Relaxed structures: GeS

Sheets with different numbers of (100) layers were taken from layered GeS, stacked as in the bulk. Each sheet stands free in vacuum, and its atoms and in-plane lattice relaxed.

GeS (Pnma), relaxed in rev-vdW-DF2 (Quantum ESPRESSO):
{"group": "Pnma", "cell": {"a": 10.581, "b": 3.687, "c": 4.287}, "sites": [["Ge", "4c", 0.1233, 0.75, 0.6273], ["S", "4c", 0.1494, 0.25, 0.0041]]}

A sheet of GeS (Pnma), 1 layer, relaxed in rev-vdW-DF2 (Quantum ESPRESSO):
4
Lattice="3.6705 0 0 0 4.351 0 0 0 15.687" pbc="T T F"
Ge 0.918 1.626 6.554
S 2.753 4.336 6.776
S 0.918 2.16 8.911
Ge 2.753 3.802 9.133

A sheet of GeS (Pnma), 2 layers, relaxed in rev-vdW-DF2 (Quantum ESPRESSO):
8
Lattice="3.6802 0 0 0 4.3165 0 0 0 20.9686" pbc="T T F"
Ge 0.92 1.64 6.545
S 2.76 0.012 6.787
S 0.92 2.161 8.917
Ge 2.76 3.789 9.173
Ge 0.92 0.528 11.795
S 2.76 2.155 12.052
S 0.92 4.305 14.181
Ge 2.76 2.677 14.423

A sheet of GeS (Pnma), 3 layers, relaxed in rev-vdW-DF2 (Quantum ESPRESSO):
12
Lattice="3.6824 0 0 0 4.3073 0 0 0 26.2502" pbc="T T F"
Ge 0.921 1.623 6.549
S 2.762 4.301 6.788
S 0.921 2.138 8.923
Ge 2.762 3.768 9.177
Ge 0.921 0.536 11.784
S 2.762 2.15 12.066
S 0.921 4.304 14.184
Ge 2.762 2.69 14.467
Ge 0.921 1.614 17.073
S 2.762 4.292 17.327
S 0.921 2.147 19.462
Ge 2.762 3.776 19.701
